Monoclinic CdTiCl6 from first principles

The starting structure is that of AlCl3 (C2/m), with Al replaced by equal parts of Cd and Ti in one ordered arrangement.

PBE+D3(BJ): plane-wave DFT (VASP), gave the structure
HSEsol: hybrid DFT (VASP), at the PBE+D3(BJ) geometry
PET-MAD-S 1.6+D3(BJ): machine-learned potential, relaxed for itself

Computing times, on virtual CPUs of a shared server
Method | k-points | One run
PBE+D3(BJ) (VASP) | 5×5×5 | 2.8 min on 1 CPU
LAK (VASP) | 5×5×5 | 7.1 min on 1 CPU
HSEsol (VASP) | 3×3×3 | 2.9 min on 8 CPUs
PET-MAD-S 1.6+D3(BJ) | n/a | under 1 s on 1 CPU
One run is the wall time to compute the 8-atom cell from scratch, at fixed geometry with those k-points, plus any analysis of its bands, orbitals and charges, which differs between methods.

The HSEsol k-mesh misses a band edge, which was reached by a step of 0.13 eV along the PBE+D3(BJ) bands.

Property | Method and value
Band gap (eV) | PBE+D3(BJ) gives 1.88, HSEsol gives 3.14
Formation energy (eV/atom) | PBE+D3(BJ) gives −1.444, PET-MAD-S 1.6+D3(BJ) gives −1.693
Volume per atom (Å³) | PBE+D3(BJ) gives 25.53, PET-MAD-S 1.6+D3(BJ) gives 25.03
Bulk modulus (GPa) | PBE+D3(BJ) gives 13, PET-MAD-S 1.6+D3(BJ) gives 15
Shear modulus (GPa) | PBE+D3(BJ) gives 6, PET-MAD-S 1.6+D3(BJ) gives 8

In PBE+D3(BJ) the gap is nearly direct; the valence edge is mainly Cl p; the conduction edge is mainly Ti d.

At 0 K, PBE+D3(BJ) finds no imaginary vibration at the zone centre.

data_CdTiCl6
_symmetry_space_group_name_H-M 'C2'
_symmetry_Int_Tables_number 5
_cell_length_a 6.389
_cell_length_b 11.051
_cell_length_c 6.179
_cell_angle_alpha 90
_cell_angle_beta 110.55
_cell_angle_gamma 90
loop_
_atom_site_label
_atom_site_fract_x
_atom_site_fract_y
_atom_site_fract_z
Cl1 0.2253 0.9835 0.2455
Cl2 0.2314 0.6847 0.2424
Cl3 0.2773 0.3331 0.2331
Ti1 0 0.8328 0
Cd1 0 0.1647 0